Relaxed structures from a DFT study of Pt on Zr's site in ZrO2 (P42/nmc)

They can include metastable forms and reference structures, such as a clean host or a free molecule. Learned potentials proposed many of the starting structures, and made any amorphous part.

A periodic cell (O96PtZr47, charge -3, atomic moments summing to 0.9 μB), relaxed in r2SCAN:
144
Lattice="0 -7.2017 10.4544 7.2017 -10.8025 0 7.2017 10.8025 0" pbc="T T T"
O 8.074 -6.302 0.246
O 4.473 0.886 0.161
O 8.113 8.036 0.243
O 4.563 -6.309 0.286
O 4.536 -2.684 0.27
O 8.115 -2.68 0.315
O 11.661 -2.727 0.284
O 0.924 0.892 0.297
O 8.132 0.918 0.275
O 11.724 0.886 0.285
O 4.493 4.48 0.281
O 8.116 4.495 0.268
Zr 8.074 -8.072 1.259
Zr 4.497 -4.475 1.291
Zr 8.088 -4.487 1.321
Zr 11.685 -4.533 1.348
Zr 0.889 -0.945 1.307
Zr 8.09 -0.874 1.324
Zr 11.664 -0.919 1.309
Zr 4.468 -0.847 1.336
Zr 4.542 2.621 1.296
Zr 8.118 2.711 1.329
Zr 11.714 2.694 1.316
Zr 8.116 6.289 1.335
O 9.915 -7.893 2.178
O 13.437 -1.256 2.197
O 2.728 -4.622 2.299
O 6.269 -4.498 2.329
O 2.709 -1.118 2.263
O 6.299 -1.019 2.327
O 9.881 -0.936 2.349
O 9.915 2.612 2.317
O 6.316 2.783 2.322
O 6.316 6.267 2.32
O 6.319 -8.167 2.362
O 9.869 -4.57 2.351
O 4.599 0.897 2.696
O 8.027 -6.253 2.832
O 7.866 -10.36 2.897
O 4.51 -6.377 2.888
O 0.931 -2.802 2.903
O 4.492 -2.765 2.929
O 8.117 -2.784 2.913
O 11.639 -2.846 2.917
O 11.711 0.818 2.88
O 8.067 0.876 2.884
O 8.137 4.479 2.895
O 4.515 4.564 2.941
Zr 9.836 -6.339 3.843
Pt 9.105 -9.172 3.935
Zr 6.283 -6.296 3.911
Zr 2.71 -6.199 3.942
Zr 6.299 -2.708 3.914
Zr 13.494 -2.696 3.877
Zr 6.204 0.897 3.886
Zr 9.878 0.897 3.928
Zr 6.304 4.514 3.933
Zr 6.242 -9.851 4
Zr 9.895 -2.769 3.968
Zr 2.696 -2.504 3.952
O 6.048 -11.726 4.853
O 13.601 -4.479 4.938
O 2.705 -4.372 4.932
O 6.498 -0.909 4.898
O 9.929 -0.941 4.932
O 6.486 2.691 4.904
O 9.954 2.739 4.909
O 6.149 -8.04 4.999
O 10.302 -7.954 4.988
O 9.925 -4.601 4.986
O 6.355 -4.53 4.953
O 2.727 -0.939 5.198
O 4.427 -9.884 5.528
O 8.109 -6.371 5.476
O 4.434 -6.222 5.493
O 8.175 -2.757 5.54
O 11.657 -2.767 5.532
O 4.662 -2.658 5.515
O 0.801 -2.621 5.498
O 8.278 0.899 5.532
O 8.21 4.547 5.513
O 12.014 -6.289 5.606
O 4.829 0.88 5.587
O 7.772 -9.957 5.685
Zr 4.469 -8.054 6.5
Zr 11.729 -8.125 6.547
Zr 8.127 -4.552 6.525
Zr 0.9 -4.446 6.497
Zr 4.506 -4.446 6.531
Zr 4.481 -0.854 6.535
Zr 8.116 -0.905 6.505
Zr 11.725 -0.92 6.497
Zr 8.109 2.715 6.484
Zr 8.212 -11.722 6.623
Zr 8.07 -8.12 6.581
Zr 11.731 -4.53 6.554
O 6.305 -11.762 7.546
O 2.71 -4.497 7.529
O 9.894 -8.169 7.562
O 2.691 -8.105 7.558
O 6.287 -8.099 7.585
O 9.919 -4.563 7.581
O 6.315 -4.542 7.556
O 13.529 -4.462 7.581
O 6.326 -0.951 7.567
O 9.912 -0.95 7.559
O 6.366 2.699 7.564
O 9.961 -11.663 7.718
O 8.151 -13.482 8.111
O 4.507 -9.922 8.112
O 0.899 -6.273 8.111
O 4.499 -6.313 8.066
O 8.11 -6.339 8.109
O 8.114 -2.766 8.131
O 4.508 -2.74 8.125
O 11.704 -2.735 8.138
O 4.529 0.921 8.146
O 8.116 0.851 8.102
O 8.107 -9.917 8.195
O 11.711 -6.342 8.154
Zr 6.312 -13.497 9.134
Zr 2.707 -9.912 9.131
Zr 2.696 -6.315 9.114
Zr 6.282 -6.303 9.118
Zr 13.527 -6.323 9.147
Zr 6.313 -2.699 9.147
Zr 9.909 -2.694 9.139
Zr 6.341 0.876 9.145
Zr 6.284 -9.886 9.169
Zr 9.929 -9.911 9.202
Zr 9.91 -6.287 9.165
Zr 2.736 -2.699 9.191
O 2.683 -8.115 10.146
O 13.534 -8.117 10.142
O 2.669 -4.518 10.118
O 6.324 -15.317 10.181
O 6.324 -11.692 10.164
O 6.338 -8.074 10.179
O 9.912 -8.085 10.187
O 6.299 -4.519 10.173
O 9.943 -4.494 10.184
O 6.28 -0.92 10.177
O 9.96 -0.907 10.163
O 9.874 -11.72 10.25

A periodic cell (O96PtZr47, charge -1, atomic moments summing to 0.9 μB), relaxed in r2SCAN:
144
Lattice="0 -7.2017 10.4544 7.2017 -10.8025 0 7.2017 10.8025 0" pbc="T T T"
O 8.065 -6.309 0.247
O 0.893 0.898 0.208
O 8.077 8.112 0.246
O 4.484 -6.3 0.271
O 4.5 -2.694 0.255
O 8.075 -2.698 0.281
O 11.687 -2.704 0.294
O 4.502 0.905 0.313
O 8.093 0.902 0.274
O 11.671 0.899 0.27
O 4.494 4.5 0.257
O 8.084 4.505 0.271
Zr 8.098 -8.136 1.298
Zr 4.49 -4.487 1.293
Zr 8.071 -4.523 1.288
Zr 11.694 -4.513 1.305
Zr 0.906 -0.871 1.307
Zr 4.438 -0.899 1.322
Zr 8.051 -0.891 1.318
Zr 11.687 -0.903 1.307
Zr 4.426 2.71 1.326
Zr 8.044 2.696 1.321
Zr 11.682 2.7 1.302
Zr 8.067 6.325 1.289
O 9.856 -7.795 2.217
O 2.668 -1.191 2.222
O 6.296 -8.073 2.336
O 2.677 -4.546 2.308
O 6.279 -4.497 2.322
O 9.877 -4.455 2.317
O 9.88 -0.865 2.324
O 13.5 -0.917 2.341
O 6.238 -0.832 2.346
O 6.229 2.631 2.345
O 9.879 2.676 2.321
O 6.283 6.308 2.328
O 8.118 -9.895 2.785
O 4.481 -6.321 2.886
O 8.045 -6.208 2.889
O 0.854 -2.777 2.885
O 4.519 -2.764 2.88
O 8.07 -2.651 2.884
O 11.687 -2.673 2.897
O 8.065 0.906 2.894
O 11.721 0.906 2.88
O 8.063 4.457 2.868
O 4.517 4.574 2.885
O 4.31 0.891 3.001
Zr 6.369 -9.895 3.834
Zr 9.869 -6.255 3.85
Zr 2.684 -2.736 3.848
Zr 2.663 -6.308 3.893
Zr 6.273 -6.324 3.916
Zr 6.284 -2.723 3.933
Zr 9.877 -2.688 3.9
Zr 13.493 -2.67 3.925
Zr 6.2 0.9 3.911
Zr 9.88 0.9 3.892
Zr 6.276 4.527 3.936
Pt 2.72 0.907 4.343
O 6.384 -11.642 4.949
O 10.084 -7.969 4.879
O 2.711 -4.528 4.934
O 13.525 -4.475 4.946
O 2.727 -1.029 4.919
O 6.324 -0.924 4.947
O 9.882 -0.902 4.938
O 6.317 2.718 4.948
O 9.901 2.704 4.93
O 6.358 -8.138 4.957
O 6.321 -4.526 4.95
O 9.942 -4.465 4.95
O 4.469 -9.904 5.49
O 8.258 -9.875 5.523
O 4.531 -6.326 5.498
O 8.139 -6.3 5.497
O 11.802 -6.244 5.529
O 0.88 -2.714 5.497
O 4.55 -2.738 5.502
O 8.107 -2.713 5.499
O 11.752 -2.656 5.5
O 8.106 0.901 5.49
O 8.104 4.504 5.477
O 4.684 0.891 5.615
Zr 8.104 -11.745 6.531
Zr 4.478 -8.125 6.516
Zr 11.709 -8.046 6.525
Zr 0.891 -4.511 6.512
Zr 4.504 -4.526 6.524
Zr 8.103 -4.495 6.531
Zr 11.701 -4.457 6.529
Zr 4.523 -0.95 6.543
Zr 8.095 -0.892 6.508
Zr 11.695 -0.869 6.536
Zr 8.078 2.695 6.501
Zr 8.072 -8.054 6.57
O 9.909 -11.705 7.548
O 2.686 -8.094 7.539
O 9.9 -8.099 7.538
O 2.696 -4.489 7.54
O 6.296 -11.701 7.558
O 6.281 -8.099 7.567
O 6.304 -4.508 7.565
O 9.898 -4.518 7.564
O 13.503 -4.476 7.567
O 6.312 -0.923 7.575
O 9.896 -0.892 7.553
O 6.308 2.711 7.576
O 8.101 -13.477 8.098
O 4.492 -9.897 8.104
O 8.088 -9.896 8.117
O 0.886 -6.282 8.075
O 4.494 -6.29 8.122
O 8.087 -6.325 8.116
O 11.696 -6.31 8.118
O 4.502 -2.702 8.109
O 8.105 -2.717 8.109
O 11.687 -2.704 8.116
O 8.088 0.899 8.095
O 4.492 0.894 8.159
Zr 6.3 -13.515 9.144
Zr 2.68 -9.898 9.135
Zr 9.892 -9.903 9.145
Zr 2.676 -6.298 9.11
Zr 13.498 -6.307 9.136
Zr 2.7 -2.7 9.137
Zr 6.309 -2.702 9.149
Zr 6.294 -9.897 9.157
Zr 6.285 -6.295 9.168
Zr 9.899 -6.303 9.153
Zr 9.893 -2.702 9.153
Zr 6.291 0.912 9.15
O 2.694 -8.084 10.137
O 2.698 -4.513 10.138
O 6.269 -15.314 10.174
O 6.282 -11.705 10.169
O 9.878 -11.709 10.168
O 6.307 -8.097 10.18
O 9.889 -8.107 10.169
O 13.467 -8.093 10.184
O 6.315 -4.498 10.181
O 9.889 -4.5 10.174
O 6.288 -0.898 10.178
O 9.888 -0.89 10.161

A periodic cell (O96PtZr47, charge +1, atomic moments summing to 0.9 μB), relaxed in r2SCAN:
144
Lattice="0 -7.2017 10.4544 7.2017 -10.8025 0 7.2017 10.8025 0" pbc="T T T"
O 8.101 -6.29 0.248
O 4.495 -2.716 0.25
O 4.498 4.515 0.249
O 4.504 -6.314 0.282
O 8.084 -2.694 0.281
O 11.718 -2.69 0.282
O 0.905 0.901 0.326
O 4.495 0.902 0.328
O 8.09 0.897 0.276
O 11.708 0.9 0.276
O 8.088 4.487 0.281
O 8.102 8.088 0.25
Zr 8.148 -8.074 1.304
Zr 4.517 -4.504 1.301
Zr 8.081 -4.501 1.296
Zr 11.719 -4.498 1.296
Zr 0.945 -0.929 1.301
Zr 4.451 -0.93 1.303
Zr 8.069 -0.894 1.318
Zr 11.731 -0.893 1.319
Zr 4.45 2.732 1.301
Zr 8.07 2.687 1.323
Zr 11.729 2.688 1.323
Zr 8.081 6.299 1.302
O 9.901 -7.77 2.241
O 2.698 -1.232 2.239
O 2.699 -4.541 2.343
O 6.301 -4.502 2.347
O 9.899 -4.463 2.339
O 9.9 -0.866 2.332
O 9.9 2.67 2.338
O 6.297 6.301 2.349
O 6.362 -8.199 2.364
O 6.236 -0.802 2.364
O 13.566 -0.802 2.364
O 6.231 2.601 2.364
O 4.525 -6.366 2.891
O 8.058 -6.232 2.887
O 0.857 -2.778 2.883
O 4.541 -2.772 2.881
O 8.075 -2.634 2.889
O 11.725 -2.632 2.891
O 8.078 0.902 2.896
O 11.724 0.902 2.895
O 8.073 4.433 2.892
O 4.538 4.575 2.888
O 8.353 -9.895 3.005
O 4.244 0.894 3.01
Zr 9.899 -6.212 3.845
Zr 2.699 -2.79 3.842
Zr 6.347 -9.9 3.905
Zr 2.698 -6.353 3.905
Zr 6.309 -6.302 3.949
Zr 6.29 -2.7 3.944
Zr 13.512 -2.7 3.945
Zr 9.9 -2.649 3.902
Zr 6.257 0.899 3.905
Zr 9.902 0.9 3.886
Zr 6.288 4.5 3.949
Pt 2.699 0.903 4.285
O 9.923 -8.046 4.89
O 2.697 -4.582 4.944
O 9.896 -4.419 4.95
O 2.666 -0.952 4.884
O 6.416 -11.679 4.981
O 6.406 -8.122 4.986
O 6.297 -4.5 4.969
O 13.501 -4.501 4.97
O 6.188 -0.881 4.98
O 9.894 -0.872 4.971
O 6.181 2.677 4.981
O 9.904 2.67 4.967
O 4.567 -9.905 5.475
O 4.54 -6.34 5.506
O 8.146 -6.263 5.507
O 11.655 -6.258 5.511
O 0.94 -2.742 5.499
O 4.447 -2.737 5.494
O 8.054 -2.661 5.501
O 11.743 -2.659 5.5
O 8.026 0.902 5.476
O 8.056 4.458 5.505
O 8.296 -9.891 5.552
O 4.296 0.894 5.556
Zr 4.498 -8.128 6.545
Zr 0.896 -4.538 6.536
Zr 4.497 -4.535 6.537
Zr 8.104 -4.46 6.541
Zr 11.698 -4.459 6.542
Zr 8.104 -0.876 6.545
Zr 11.702 -0.875 6.549
Zr 8.096 2.674 6.549
Zr 8.081 -11.774 6.558
Zr 8.075 -8.025 6.575
Zr 11.718 -8.029 6.567
Zr 4.523 -0.975 6.569
O 9.899 -11.729 7.546
O 6.291 -11.711 7.588
O 2.698 -8.103 7.557
O 6.291 -8.094 7.594
O 9.899 -8.084 7.553
O 2.697 -4.499 7.556
O 6.301 -4.494 7.578
O 9.9 -4.513 7.577
O 13.497 -4.496 7.581
O 6.309 -0.913 7.587
O 9.901 -0.879 7.569
O 6.306 2.704 7.593
O 8.091 -13.49 8.1
O 4.501 -9.899 8.098
O 8.088 -9.901 8.12
O 0.896 -6.296 8.132
O 4.497 -6.293 8.133
O 8.091 -6.319 8.121
O 11.707 -6.32 8.12
O 4.506 -2.689 8.101
O 8.114 -2.704 8.117
O 11.688 -2.702 8.118
O 4.509 0.893 8.121
O 8.098 0.901 8.098
Zr 2.699 -9.92 9.148
Zr 9.899 -9.891 9.133
Zr 2.697 -6.298 9.146
Zr 2.697 -2.683 9.137
Zr 6.291 -13.512 9.154
Zr 6.304 -9.901 9.16
Zr 6.293 -6.301 9.178
Zr 9.899 -6.305 9.16
Zr 13.501 -6.301 9.177
Zr 6.31 -2.709 9.154
Zr 9.901 -2.719 9.172
Zr 6.294 0.904 9.161
O 6.295 -15.3 10.2
O 6.295 -11.707 10.196
O 9.901 -11.689 10.166
O 2.7 -8.098 10.154
O 6.299 -8.107 10.201
O 9.901 -8.104 10.179
O 13.503 -8.105 10.201
O 2.699 -4.501 10.154
O 6.301 -4.498 10.198
O 9.896 -4.512 10.197
O 6.303 -0.904 10.196
O 9.897 -0.913 10.183

A periodic cell (O96PtZr47, charge +3, atomic moments summing to 0.9 μB), relaxed in r2SCAN:
144
Lattice="0 -7.2017 10.4544 7.2017 -10.8025 0 7.2017 10.8025 0" pbc="T T T"
O 8.056 -6.214 0.205
O 4.457 -2.702 0.24
O 8.056 -2.665 0.224
O 8.054 0.914 0.238
O 4.42 4.513 0.235
O 8.081 4.472 0.244
O 8.07 8.003 0.207
O 4.518 -6.321 0.265
O 11.698 -2.682 0.261
O 4.419 0.909 0.278
O 11.74 0.891 0.252
O 0.882 0.897 0.422
Zr 8.038 -7.986 1.182
Zr 0.834 -1.02 1.183
Zr 4.493 -4.51 1.27
Zr 11.692 -4.481 1.258
Zr 8.086 -4.429 1.299
Zr 4.521 -0.918 1.268
Zr 8.085 -0.878 1.295
Zr 11.694 -0.9 1.309
Zr 4.515 2.734 1.264
Zr 8.091 2.684 1.311
Zr 11.687 2.686 1.316
Zr 8.097 6.233 1.32
O 9.8 -8.35 2.322
O 6.271 -4.492 2.346
O 9.907 -4.481 2.328
O 9.874 -0.966 2.317
O 6.29 -0.877 2.341
O 2.599 -0.642 2.32
O 6.291 2.691 2.335
O 9.872 2.767 2.344
O 6.27 6.293 2.338
O 6.366 -8.337 2.388
O 2.712 -4.506 2.36
O 13.565 -0.671 2.389
O 8.105 -6.354 2.826
O 0.907 -2.647 2.824
O 4.453 -2.608 2.827
O 8.108 0.903 2.845
O 11.548 0.905 2.832
O 4.448 4.408 2.831
O 4.553 -6.392 2.879
O 8.08 -2.726 2.857
O 11.76 -2.612 2.872
O 4.563 0.909 2.918
O 8.082 4.536 2.889
Pt 2.796 0.902 3.618
Zr 2.707 -6.304 3.921
Zr 6.317 -6.32 3.931
Zr 9.902 -6.32 3.92
Zr 2.708 -2.699 3.925
Zr 6.282 -2.72 3.882
Zr 9.903 -2.705 3.897
Zr 13.518 -2.686 3.925
Zr 6.271 4.517 3.891
Zr 5.99 -9.901 3.978
Zr 6.36 0.904 4.016
Zr 9.807 0.906 3.951
O 8.159 -9.908 4.176
O 10.15 -8.306 4.824
O 2.956 -0.698 4.816
O 2.724 -4.48 4.941
O 9.916 -4.53 4.919
O 6.403 -0.969 4.941
O 6.401 2.773 4.949
O 6.285 -11.714 5.024
O 6.291 -8.096 5.024
O 6.345 -4.526 4.95
O 13.542 -4.477 4.955
O 9.904 -0.897 4.954
O 9.912 2.699 4.974
O 4.481 -9.903 5.474
O 8.205 -6.354 5.46
O 4.48 -6.283 5.495
O 11.677 -6.314 5.463
O 1.005 -2.656 5.456
O 4.479 -2.693 5.454
O 8.164 -2.728 5.475
O 11.68 -2.722 5.484
O 8.102 0.907 5.481
O 8.167 4.527 5.525
O 8.109 -9.905 5.61
O 4.916 0.901 5.626
Zr 11.717 -8.127 6.519
Zr 0.886 -4.505 6.539
Zr 4.46 -4.479 6.537
Zr 8.088 -4.488 6.511
Zr 11.682 -4.522 6.532
Zr 4.504 -0.874 6.508
Zr 8.075 -0.925 6.515
Zr 11.641 -0.944 6.537
Zr 4.429 -8.061 6.553
Zr 8.068 2.723 6.554
Zr 8.004 -11.813 6.65
Zr 8.007 -7.996 6.656
O 9.875 -11.739 7.503
O 9.881 -8.087 7.517
O 6.227 -11.729 7.628
O 2.664 -8.093 7.595
O 6.229 -8.074 7.631
O 9.875 -4.556 7.561
O 2.672 -4.457 7.572
O 6.286 -4.544 7.559
O 13.484 -4.493 7.57
O 6.302 -0.919 7.584
O 9.864 -0.919 7.578
O 6.294 2.715 7.605
O 8.042 -9.903 8.05
O 8.05 -13.469 8.082
O 4.459 -9.906 8.079
O 4.437 -6.291 8.118
O 8.059 -6.347 8.103
O 11.699 -6.303 8.101
O 4.497 -2.713 8.08
O 8.079 -2.745 8.078
O 11.651 -2.721 8.092
O 4.455 0.886 8.114
O 8.076 0.892 8.074
O 0.878 -6.275 8.166
Zr 2.663 -9.94 9.117
Zr 6.234 -9.89 9.149
Zr 9.86 -9.874 9.116
Zr 6.239 -6.282 9.15
Zr 9.902 -6.293 9.123
Zr 2.696 -2.671 9.109
Zr 6.279 -2.702 9.118
Zr 9.866 -2.722 9.143
Zr 6.277 0.857 9.112
Zr 6.235 -13.48 9.153
Zr 2.666 -6.306 9.2
Zr 13.467 -6.314 9.166
O 9.877 -11.662 10.143
O 6.323 -15.287 10.2
O 6.242 -11.675 10.196
O 2.629 -8.147 10.194
O 6.208 -8.088 10.206
O 9.897 -8.086 10.164
O 13.537 -8.142 10.199
O 2.619 -4.46 10.183
O 6.203 -4.49 10.194
O 9.926 -4.52 10.194
O 6.243 -0.933 10.178
O 9.905 -0.938 10.19

A periodic cell (O96PtZr47, charge +6, atomic moments summing to 3.5 μB), relaxed in r2SCAN:
144
Lattice="0 -7.2017 10.4544 7.2017 -10.8025 0 7.2017 10.8025 0" pbc="T T T"
O 8.065 -6.226 0.19
O 4.463 -2.724 0.239
O 8.043 -2.683 0.212
O 11.705 -2.692 0.237
O 8.042 0.892 0.219
O 11.732 0.885 0.237
O 4.42 4.509 0.243
O 8.072 4.463 0.238
O 8.06 7.998 0.205
O 4.495 -6.345 0.254
O 4.419 0.901 0.289
O 0.867 0.888 0.384
Zr 8.017 -7.994 1.167
Zr 11.701 -4.481 1.246
Zr 0.816 -1.029 1.176
Zr 4.48 -4.546 1.252
Zr 8.092 -4.442 1.29
Zr 4.537 -0.931 1.271
Zr 8.087 -0.9 1.279
Zr 11.701 -0.907 1.294
Zr 4.548 2.737 1.273
Zr 8.123 2.666 1.287
Zr 11.698 2.662 1.317
Zr 8.074 6.227 1.317
O 9.776 -8.456 2.277
O 6.255 -4.475 2.347
O 9.881 -0.995 2.309
O 2.567 -0.55 2.322
O 6.364 -8.335 2.414
O 2.709 -4.491 2.405
O 9.929 -4.538 2.375
O 6.308 -0.89 2.369
O 13.563 -0.679 2.407
O 6.338 2.629 2.366
O 9.886 2.762 2.361
O 6.256 6.266 2.365
O 8.114 -6.371 2.812
O 8.086 -2.759 2.842
O 0.91 -2.647 2.817
O 4.411 -2.563 2.829
O 8.164 0.876 2.819
O 11.559 0.89 2.829
O 4.562 -6.387 2.873
O 11.765 -2.619 2.854
O 4.601 0.902 2.898
O 4.444 4.328 2.856
O 8.084 4.525 2.881
Pt 2.838 0.927 3.597
Zr 6.248 -2.793 3.813
Zr 2.712 -6.354 3.9
Zr 6.327 -6.361 3.938
Zr 9.895 -6.166 3.928
Zr 2.684 -2.858 3.924
Zr 13.514 -2.666 3.925
Zr 9.911 -2.629 3.867
Zr 6.441 0.953 3.92
Zr 6.287 4.534 3.915
Zr 6.011 -9.909 3.974
Zr 9.845 0.92 3.964
O 8.189 -9.911 4.179
O 10.305 -8.387 4.788
O 3.152 -0.501 4.848
O 2.695 -4.566 4.978
O 6.396 -4.548 4.951
O 9.827 -4.417 4.962
O 13.558 -4.447 4.973
O 6.522 -1.075 4.997
O 9.903 -0.871 4.981
O 9.902 2.699 5.004
O 6.268 2.751 4.972
O 6.316 -11.708 5.06
O 6.333 -8.118 5.061
O 4.43 -2.728 5.442
O 4.492 -9.897 5.466
O 8.271 -6.387 5.454
O 4.519 -6.308 5.495
O 11.601 -6.262 5.465
O 11.686 -2.7 5.463
O 1.092 -2.618 5.451
O 8.103 -2.646 5.461
O 8.059 0.937 5.461
O 8.077 4.502 5.507
O 8.19 -9.914 5.608
O 4.991 0.727 5.594
Zr 8.057 -4.518 6.538
Zr 11.665 -4.474 6.547
Zr 11.631 -0.932 6.541
Zr 4.417 -8.075 6.584
Zr 11.729 -8.076 6.552
Zr 0.863 -4.515 6.553
Zr 4.435 -4.534 6.566
Zr 4.483 -1.019 6.64
Zr 8.088 -0.844 6.59
Zr 8.074 2.737 6.57
Zr 7.941 -11.808 6.684
Zr 7.949 -8.012 6.675
O 9.843 -11.745 7.523
O 9.858 -8.118 7.46
O 2.648 -8.09 7.624
O 9.868 -4.573 7.579
O 6.261 -4.534 7.577
O 13.455 -4.527 7.591
O 2.653 -4.435 7.59
O 6.296 -0.913 7.631
O 9.876 -0.934 7.615
O 6.296 2.677 7.611
O 6.187 -11.734 7.668
O 6.197 -8.062 7.682
O 8.013 -9.911 8.037
O 8.011 -13.484 8.071
O 4.443 -9.902 8.076
O 11.687 -6.387 8.078
O 0.87 -6.275 8.145
O 4.413 -6.269 8.126
O 8.035 -6.327 8.078
O 8.076 -2.761 8.07
O 4.487 -2.692 8.095
O 11.636 -2.746 8.082
O 4.446 0.886 8.082
O 8.08 0.868 8.075
Zr 2.664 -9.951 9.15
Zr 9.847 -9.886 9.098
Zr 9.879 -6.3 9.114
Zr 2.656 -2.69 9.139
Zr 6.29 -2.715 9.145
Zr 6.257 0.852 9.126
Zr 6.211 -13.493 9.158
Zr 6.211 -9.909 9.173
Zr 2.645 -6.32 9.228
Zr 6.219 -6.295 9.173
Zr 13.46 -6.316 9.166
Zr 9.855 -2.74 9.152
O 9.887 -8.101 10.141
O 6.309 -15.294 10.221
O 6.236 -11.703 10.221
O 9.871 -11.662 10.169
O 2.633 -8.161 10.231
O 6.195 -8.101 10.239
O 13.527 -8.143 10.212
O 2.614 -4.467 10.203
O 6.2 -4.497 10.222
O 9.9 -4.543 10.209
O 9.897 -0.954 10.222
O 6.25 -0.941 10.209

A periodic cell (O96PtZr47, charge +5, atomic moments summing to 2.6 μB), relaxed in r2SCAN:
144
Lattice="0 -7.2017 10.4544 7.2017 -10.8025 0 7.2017 10.8025 0" pbc="T T T"
O 8.06 -6.224 0.192
O 4.464 -2.721 0.238
O 8.052 -2.677 0.209
O 8.053 0.906 0.221
O 11.734 0.889 0.243
O 4.418 4.505 0.23
O 8.07 4.464 0.234
O 8.052 7.99 0.196
O 4.508 -6.329 0.258
O 11.695 -2.691 0.251
O 4.412 0.899 0.285
O 0.857 0.89 0.38
Zr 8.026 -7.994 1.17
Zr 11.701 -4.483 1.241
Zr 0.806 -1.032 1.161
Zr 4.495 -4.532 1.264
Zr 8.071 -4.439 1.286
Zr 4.555 -0.936 1.266
Zr 8.101 -0.892 1.269
Zr 11.696 -0.904 1.293
Zr 4.537 2.732 1.263
Zr 8.105 2.674 1.297
Zr 11.693 2.673 1.313
Zr 8.09 6.223 1.311
O 9.786 -8.438 2.298
O 9.913 -4.543 2.349
O 9.881 -0.973 2.312
O 6.33 -0.9 2.347
O 2.571 -0.547 2.262
O 6.314 2.676 2.342
O 6.268 6.282 2.344
O 6.366 -8.343 2.401
O 2.716 -4.484 2.389
O 6.261 -4.468 2.353
O 13.556 -0.681 2.395
O 9.879 2.763 2.35
O 8.105 -6.369 2.809
O 8.095 -2.745 2.845
O 0.917 -2.627 2.813
O 4.433 -2.546 2.842
O 8.129 0.898 2.825
O 11.554 0.9 2.828
O 4.446 4.353 2.842
O 4.558 -6.391 2.872
O 11.758 -2.627 2.859
O 4.599 0.87 2.901
O 8.09 4.535 2.876
Pt 2.825 0.873 3.587
Zr 2.709 -6.35 3.909
Zr 6.319 -6.343 3.932
Zr 9.896 -6.181 3.896
Zr 2.699 -2.826 3.924
Zr 6.295 -2.715 3.889
Zr 9.907 -2.655 3.878
Zr 13.516 -2.678 3.921
Zr 9.825 0.908 3.946
Zr 6.289 4.509 3.901
Zr 6.001 -9.907 3.971
Zr 6.411 0.907 3.967
O 8.178 -9.906 4.166
O 10.31 -8.462 4.807
O 3.061 -0.635 4.784
O 6.366 -4.552 4.948
O 9.895 -4.46 4.929
O 6.315 -11.707 5.045
O 2.707 -4.549 4.964
O 13.545 -4.466 4.958
O 6.341 -0.941 4.958
O 9.886 -0.89 4.964
O 9.895 2.685 4.987
O 6.344 2.752 4.963
O 6.32 -8.112 5.051
O 8.281 -6.391 5.444
O 4.446 -2.739 5.449
O 1.055 -2.644 5.448
O 4.482 -9.907 5.462
O 4.495 -6.315 5.491
O 11.624 -6.284 5.451
O 8.106 -2.712 5.46
O 11.692 -2.698 5.472
O 8.078 0.904 5.461
O 8.116 4.508 5.509
O 8.177 -9.909 5.595
O 4.845 0.903 5.636
Zr 0.874 -4.518 6.541
Zr 8.074 -4.49 6.504
Zr 11.675 -4.481 6.535
Zr 8.066 -0.921 6.513
Zr 11.624 -0.933 6.546
Zr 4.414 -8.082 6.564
Zr 11.725 -8.026 6.577
Zr 4.452 -4.533 6.553
Zr 4.501 -0.982 6.557
Zr 8.071 2.714 6.55
Zr 7.952 -11.815 6.663
Zr 7.952 -8.007 6.675
O 9.856 -11.73 7.473
O 9.866 -8.106 7.474
O 2.654 -8.092 7.605
O 9.867 -4.572 7.56
O 6.275 -4.548 7.567
O 13.47 -4.507 7.58
O 2.663 -4.44 7.579
O 6.298 -0.919 7.589
O 9.851 -0.936 7.586
O 6.3 2.703 7.612
O 6.194 -11.733 7.655
O 6.193 -8.075 7.663
O 8.019 -9.906 8.03
O 8.027 -13.47 8.073
O 4.44 -9.917 8.073
O 8.04 -6.357 8.09
O 0.874 -6.271 8.147
O 4.42 -6.274 8.12
O 11.693 -6.341 8.091
O 8.071 -2.761 8.066
O 4.49 -2.682 8.071
O 11.638 -2.739 8.083
O 4.464 0.874 8.111
O 8.071 0.885 8.062
Zr 2.646 -9.952 9.125
Zr 9.859 -9.885 9.092
Zr 9.879 -6.29 9.12
Zr 2.672 -2.687 9.117
Zr 6.28 -2.716 9.124
Zr 9.853 -2.727 9.142
Zr 6.273 0.846 9.114
Zr 6.221 -13.489 9.155
Zr 6.215 -9.903 9.159
Zr 2.651 -6.32 9.212
Zr 6.227 -6.289 9.157
Zr 13.474 -6.31 9.173
O 9.875 -11.665 10.137
O 9.893 -8.095 10.14
O 6.312 -15.288 10.212
O 6.248 -11.691 10.213
O 2.619 -8.164 10.2
O 6.201 -8.096 10.221
O 13.523 -8.148 10.2
O 2.61 -4.466 10.191
O 6.195 -4.497 10.204
O 9.914 -4.528 10.199
O 6.242 -0.947 10.187
O 9.893 -0.95 10.206
